Relaxed structures: KAu4Sn2

In KAu4Sn2, one K atom in 4 was replaced by Na, Rb or La. All runs used one cell of 28 atoms, in which the atoms and the lattice relaxed.

KAu4Sn2 (I4/mcm), relaxed in r2SCAN (VASP):
{"group": "I4/mcm", "cell": {"a": 9.011, "c": 8.212}, "sites": [["Au", "16l", 0.1507, 0.3493, 0.166], ["K", "4a", 0, 0, 0.25], ["Sn", "8h", 0.1434, 0.3566, 0.5]]}

KAu4Sn2 (I4/mcm), relaxed in PBE (VASP):
{"group": "I4/mcm", "cell": {"a": 9.138, "c": 8.315}, "sites": [["Au", "16l", 0.1513, 0.3487, 0.1658], ["K", "4a", 0, 0, 0.25], ["Sn", "8h", 0.1419, 0.3581, 0.5]]}

Na substituting for K in KAu4Sn2 (I4/mcm), 1 in 4, relaxed in r2SCAN (VASP):
{"group": "P422", "cell": {"a": 8.921, "c": 8.272}, "sites": [["Au", "8p", 0.1427, 0.338, 0.0868], ["Au", "8p", 0.1504, 0.3495, 0.4177], ["K", "1b", 0, 0, 0.5], ["K", "1c", 0.5, 0.5, 0], ["K", "1d", 0.5, 0.5, 0.5], ["Na", "1a", 0, 0, 0], ["Sn", "8p", 0.1461, 0.3587, 0.7517]]}

Na substituting for K in KAu4Sn2 (I4/mcm), 1 in 4, relaxed in PBE (VASP):
{"group": "P422", "cell": {"a": 9.021, "c": 8.408}, "sites": [["Au", "8p", 0.1438, 0.3386, 0.0865], ["Au", "8p", 0.1511, 0.3492, 0.4167], ["K", "1b", 0, 0, 0.5], ["K", "1c", 0.5, 0.5, 0], ["K", "1d", 0.5, 0.5, 0.5], ["Na", "1a", 0, 0, 0], ["Sn", "8p", 0.1443, 0.3592, 0.7514]]}

Rb substituting for K in KAu4Sn2 (I4/mcm), 1 in 4, relaxed in r2SCAN (VASP):
{"group": "P422", "cell": {"a": 9.062, "c": 8.187}, "sites": [["Au", "8p", 0.1511, 0.349, 0.4159], ["Au", "8p", 0.1543, 0.3524, 0.0836], ["K", "1b", 0, 0, 0.5], ["K", "1c", 0.5, 0.5, 0], ["K", "1d", 0.5, 0.5, 0.5], ["Rb", "1a", 0, 0, 0], ["Sn", "8p", 0.1418, 0.3572, 0.7494]]}

Rb substituting for K in KAu4Sn2 (I4/mcm), 1 in 4, relaxed in PBE (VASP):
{"group": "P422", "cell": {"a": 9.18, "c": 8.297}, "sites": [["Au", "8p", 0.1517, 0.3486, 0.4156], ["Au", "8p", 0.1546, 0.3516, 0.0839], ["K", "1b", 0, 0, 0.5], ["K", "1c", 0.5, 0.5, 0], ["K", "1d", 0.5, 0.5, 0.5], ["Rb", "1a", 0, 0, 0], ["Sn", "8p", 0.1404, 0.3587, 0.7494]]}

La substituting for K in KAu4Sn2 (I4/mcm), 1 in 4, relaxed in r2SCAN (VASP):
{"group": "P422", "cell": {"a": 8.813, "c": 8.433}, "sites": [["Au", "8p", 0.1387, 0.3346, 0.0903], ["Au", "8p", 0.148, 0.3471, 0.419], ["K", "1b", 0, 0, 0.5], ["K", "1c", 0.5, 0.5, 0], ["K", "1d", 0.5, 0.5, 0.5], ["La", "1a", 0, 0, 0], ["Sn", "8p", 0.1506, 0.3607, 0.7524]]}

La substituting for K in KAu4Sn2 (I4/mcm), 1 in 4, relaxed in PBE (VASP):
{"group": "P422", "cell": {"a": 8.893, "c": 8.58}, "sites": [["Au", "8p", 0.1377, 0.3323, 0.0904], ["Au", "8p", 0.1481, 0.3469, 0.4181], ["K", "1b", 0, 0, 0.5], ["K", "1c", 0.5, 0.5, 0], ["K", "1d", 0.5, 0.5, 0.5], ["La", "1a", 0, 0, 0], ["Sn", "8p", 0.15, 0.3618, 0.7515]]}
